Relaxed structures: InSe

In a sheet of InSe, every Se atom was replaced by S or Te. Each began in the structure of InSe, and the atoms and the in-plane lattice relaxed within its symmetry.

A sheet of InTe, held on the lattice of InSe, relaxed in PBE (GPAW):
4
Lattice="4.069 0 0 -2.0345 3.5238 0 0 0 18.3498" pbc="T T F"
Te 0 0 6.237
In 2.034 1.175 7.778
In 2.034 1.175 10.57
Te 0 0 12.112
